Ta2Mo3VC3 (P3m1)

This crystal was derived from Ta2Nb3VC3 (P3m1; itself made from Ta2C by substitution) by replacing Nb by Mo.

How was it computed?
We optimised the atoms and lattice with plane-wave r2SCAN, keeping the symmetry. For comparison we relaxed it with the hybrid HSE06.

Computing times, on virtual CPUs of a shared AMD EPYC server
Method | k-points | One run
r2SCAN | 12×12×2 | 48 s on 1 CPU
r2SCAN+D3(BJ) | 12×12×2 | 35 s on 1 CPU
HSE06 | 11×11×2 | 65 s on 4 CPUs
One run is the wall time to compute the 9-atom cell from scratch, at fixed geometry with those k-points, plus any analysis of its bands, orbitals and charges, which differs between methods.

The formation energy's elemental references include diamond-cubic C. The resistivity is only the part that phonons cause in a perfect, ordered crystal, by the Boltzmann equation with harmonic phonons and no thermal expansion. In tests, half of 74 compounds measured 1.1 to 2 times r2SCAN's value, or 1.2 to 2.1 times PBEsol's, in part from their defects. A quarter measured more, carbides often several times as much, and a few about a third less than was computed. Spin-orbit coupling is left out, and can matter with Ta: in tests with Ta, W, Re, Ir and Pt, leaving it out put the resistivity 4 to 36% low. The mean over directions is the inverse of the mean conductivity, and is near a polycrystal's value. HSE06 tends to make a metal's bands too wide and its moments too large, so a GGA is often nearer to measurement.

Where are the atoms?
The crystal is trigonal (P3m1). Its primitive cell in POSCAR format:
Ta2Mo3VC3
1.0
3.0532 0 0
-1.5266 2.6442 0
0 0 14.1135
C V Mo Ta
3 1 3 2
Direct
0 0 0.006
0 0 0.3347
0 0 0.6659
0.3333 0.6667 0.0814
0.3333 0.6667 0.4187
0.6667 0.3333 0.5824
0.3333 0.6667 0.748
0.6667 0.3333 0.2472
0.6667 0.3333 0.9158

What does the calculation predict?
Property | Method and value
Formation energy (eV/atom) | r2SCAN gives −0.387, HSE06 gives −0.398
Volume per atom (Å³) | r2SCAN gives 12.66, HSE06 gives 12.47
Resistivity from phonons at 300 K (mean over directions), in μΩ cm | r2SCAN gives 32.2

It has no band gap in r2SCAN, and the states at the Fermi level are mainly Mo d and V d. It has none in HSE06 either.

What is known of its stability?
At 0 K, r2SCAN finds no imaginary vibration in a supercell of 450 atoms.